Tetragonal CoV2O4 from first principles

The starting structure is Materials Project mp-758452.

VASP relaxed the atoms and the lattice in PBE+U, with PBE PAW potentials (O, V_pv, Co), a 520 eV cutoff, Gaussian smearing of 0.05 eV, U = 3.25 eV on V d, U = 3.32 eV on Co d and 5×5×5 k-points along the computed cell's own vectors. r2SCAN was run once at that geometry, with no U, from the same starting spins. The spins are collinear and spin–orbit coupling is left out, so no moment has an orbital part. An atom's moment is the part within a sphere round it, so the atoms' moments needn't add up to the cell's. In a test, such moments on V to Ni lay typically 0.2 to 0.4 μB from measured ordered moments. In a test, a search of spin orders like the one below ended with antiparallel spins for three in four known antiferromagnets, and with parallel ones for seven in eight ferromagnets.

Computing times, on virtual CPUs of a shared server
Method | k-points | Work | Runs | Total CPU time
PBE+U (VASP) | 5×5×5 | 1 cell of 14 atoms, relaxed | 8 | 1.9 h
r2SCAN (VASP) | 5×5×5 | 1 cell of 14 atoms, fixed geometry | 1 | 54 min
A total includes any relaxation, mostly from another method's geometry, and further runs for band edges, spin states, other properties or references, whose cells and meshes can differ.

The relaxed crystal lies within 0.1 Å of the higher symmetry Fd-3m. In a test of crystals so near a higher symmetry, about one in twenty had stopped over 1 meV per atom short of its minimum. The PBE+U formation energy is against the pure elements, each relaxed by the same method but with no U on V or Co. It includes the fitted corrections of Wang et al. (2021) that the Materials Project uses: −0.687 eV for each O, −1.700 eV for each V and −1.638 eV for each Co. In a test on known compounds, such values lay typically 0.05 eV per atom from measured enthalpies, and over 0.18 in one case of ten. It doesn't show whether the crystal is stable against other compounds.

The crystal is tetragonal (I41/amd). Its 14-atom cell in POSCAR format:
CoV2O4
1.0
5.2214 -3.0146 -0.0298
5.2405 3.0479 -0.0572
-3.4719 -0.0333 4.97
O V Co
8 4 2
Direct
0.2426 0.2357 0.2209
0.2426 0.7791 0.7643
0.2357 0.2426 0.7574
0.7791 0.2426 0.7574
0.2209 0.7574 0.2426
0.7643 0.7574 0.2426
0.7574 0.2209 0.2357
0.7574 0.7643 0.7791
0 0 0
0.5 0 0
0 0 0.5
0 0.5 0
0.375 0.375 0.625
0.625 0.625 0.375

Spin moments in μB, in the same order of atoms:
PBE+U: 0.02 0.02 0.05 0.05 −0.02 −0.02 −0.05 −0.05 1.86 1.86 −1.86 −1.86 2.69 −2.69
r2SCAN: 0.03 0.03 0.07 0.07 −0.03 −0.03 −0.07 −0.07 1.77 1.77 −1.77 −1.77 2.61 −2.61

Net spin moment of the 14-atom cell: PBE+U gives 0.00 μB, r2SCAN gives 0.00 μB
Formation energy: PBE+U gives −2.225 eV/atom
Volume: PBE+U gives 11.19 Å³ per atom

In PBE+U the state given has antiparallel spins that cancel, and a gap at the computed k-points. Its spins started with sizes of 3 μB on V and 4 μB on Co. The crystal was first relaxed from a start with parallel spins, and two other patterns of signs were then tried at that geometry. The lower lay 240 meV per atom of Co or V below the first state, so it was relaxed in its turn and is the one given. The first had parallel spins, with a net moment of 14.00 μB for this cell. An order that wasn't tried may lie lower. The relaxation kept the symmetry of the atoms and their starting spins. Any distortions of under 0.02 Å were then averaged out. The crystal started in the space group C2/m and ended in I41/amd. That change may belong to this one state at 0 K, and need not be seen in a sample.